Relaxed structures: Ti2HfCN2

In Ti2HfCN2, one Ti atom in 10 (site 1 of 2) was replaced by Mo or Sn. All runs used one cell of 30 atoms, in which the atoms and the lattice relaxed.

Mo substituting for Ti (site 1 of 2) in Ti2HfCN2 (Imm2), 1 in 10, relaxed in PBEsol:
30
Lattice="-4.6251 -2.1613 -4.6321 -4.6251 -2.1613 4.6321 -6.1738 4.3376 0" pbc="T T T"
N -7.743 0.009 -4.613
Ti -6.17 0.006 -3.053
N -6.17 -2.157 -3.032
Ti -9.269 -0.017 -3.036
N -9.256 2.175 -3.04
Ti -7.726 -2.158 -1.567
C -10.798 0.045 -1.604
C -7.713 0.012 -1.605
C -4.626 0 -1.605
Ti -10.789 2.169 -1.574
Ti -7.724 2.181 -1.574
Hf -9.248 -4.32 -0.002
N -9.221 -2.159 0.019
N -6.176 -2.158 0.002
Hf -12.341 0.01 -0.002
Hf -9.265 0 -0.01
Hf -6.17 0.006 0.016
Hf -3.074 0.012 -0.01
N -9.256 2.175 0.007
N -6.163 2.17 0.002
Ti -4.625 -2.156 1.585
Ti -7.695 -2.133 1.596
N -10.795 0.008 1.6
N -7.755 0.014 1.566
N -4.584 -0.001 1.566
Ti -7.714 2.168 1.585
C -6.166 -2.194 3.028
Mo -6.17 0.006 3.029
C -9.256 2.175 3.027
Ti -9.238 0.009 3.065

Sn substituting for Ti (site 1 of 2) in Ti2HfCN2 (Imm2), 1 in 10, relaxed in PBEsol:
30
Lattice="-4.6544 -2.1777 -4.6599 -4.6544 -2.1777 4.6599 -6.2118 4.368 0" pbc="T T T"
N -7.797 0.007 -4.617
N -6.206 -2.17 -3.058
Ti -9.305 0.09 -3.066
N -9.314 2.189 -3.057
Ti -6.208 0.005 -3.02
Ti -7.704 -2.169 -1.593
Ti -4.656 -2.147 -1.568
C -10.873 0.029 -1.626
C -7.763 0.001 -1.603
C -4.654 0.009 -1.603
Ti -7.761 2.157 -1.568
N -9.274 -2.174 0.043
N -6.208 -2.177 -0.008
Hf -12.427 0.029 0
Hf -9.307 0.018 -0.01
Hf -6.208 0.005 -0.021
Hf -3.11 -0.008 -0.01
N -9.314 2.189 -0.006
N -6.209 2.187 -0.008
Hf -6.202 4.349 0
Ti -7.766 -2.257 1.594
N -10.865 0.003 1.602
N -7.802 0.009 1.58
N -4.615 0.001 1.58
Ti -10.838 2.13 1.569
Ti -7.79 2.248 1.569
C -6.198 -2.197 3.034
C -9.314 2.189 3.042
Ti -9.367 0.002 3.067
Sn -6.208 0.005 3.102
